Computed properties of KBrI6 (R-3m)

This crystal was derived from CsBrCl6 (C2/m) by replacing Cl by I, then replacing Cs by K.

PBEsol: plane-wave DFT (GPAW), gave the structure
HSE06: hybrid DFT (Quantum ESPRESSO), at the PBEsol geometry
r2SCAN: meta-GGA DFT (VASP), relaxed for itself

Computing times, on virtual CPUs of a shared AMD EPYC server
Method | k-points | One run
PBEsol (GPAW) | 4×4×4 | 2.1 min on 2 CPUs
r2SCAN (VASP) | 4×4×4 | not given
HSE06 (Quantum ESPRESSO) | 2×2×2 | not given
DD-RSH-CAM (VASP) | 2×2×2 | not given
One run is the wall time to compute the 8-atom cell from scratch, at fixed geometry with those k-points, plus any analysis of its bands, orbitals and charges, which differs between methods. One run of DD-RSH-CAM (VASP) leaves out the run for its permittivity.

A machine-learned potential finds that this structure, once disturbed, distorts and gains at least 32 meV per atom. The HSE06 k-mesh misses a band edge, which was reached by a step of 0.33 eV along the PBEsol bands. Spin-orbit coupling is left out of the properties listed below, though the crystal holds I. The formation energy's elemental references include the Br2 molecule and the I2 molecule. Optical values are for the mean permittivity over polarisations, from direct transitions, broadened by 0.1 eV or more, and lack excitons, local fields and phonons. They have a k-mesh of their own (6×6×6), which can leave them a few per cent off. For HSE06 they come from the transitions of PBEsol, all moved by the difference between the direct gaps, which can jump by a few tenths of an eV where that gap changes its k-point or its bands. The onset of absorption is not the band gap. In tests on known crystals, it was typically 23% too low in PBEsol and 8% too low in r2SCAN, but 9% too high with the hybrid HSE06. A review of the runs doubts the band gap from HSE06 (Quantum ESPRESSO), as the step to a band edge, which was taken from another method's bands, may not hold here.

Trigonal, R-3m (No. 166, hexagonal axes), with a = 12.157 Å, c = 8.671 Å
I 18h (0.2391, 0.1196, 0.277)
Br 3b (0, 0, 1/2)
K 3a (0, 0, 0)

Band gap (eV): PBEsol gives 0.80, HSE06 gives 1.79, r2SCAN gives 1.35
Formation energy (eV/atom): PBEsol gives −0.649, r2SCAN gives −0.657
Volume per atom (Å³): PBEsol gives 46.24, r2SCAN gives 49.90
Onset of strong absorption (10 per μm), in eV: PBEsol gives 1.48, HSE06 gives 2.31, r2SCAN gives 1.91

In PBEsol the gap is indirect; the valence edge is mainly I p; the conduction edge is mainly I p. Local-orbital LDA in the program SIESTA disagrees on the formation energy, giving −0.871 eV/atom. The hybrid DD-RSH-CAM in the program VASP disagrees on the band gap, giving 2.32 eV. The machine-learned potential SevenNet-l3i5 has no result, as it relaxes the parent to another structure.

At 0 K, PBEsol finds a vibration that is very soft or unstable.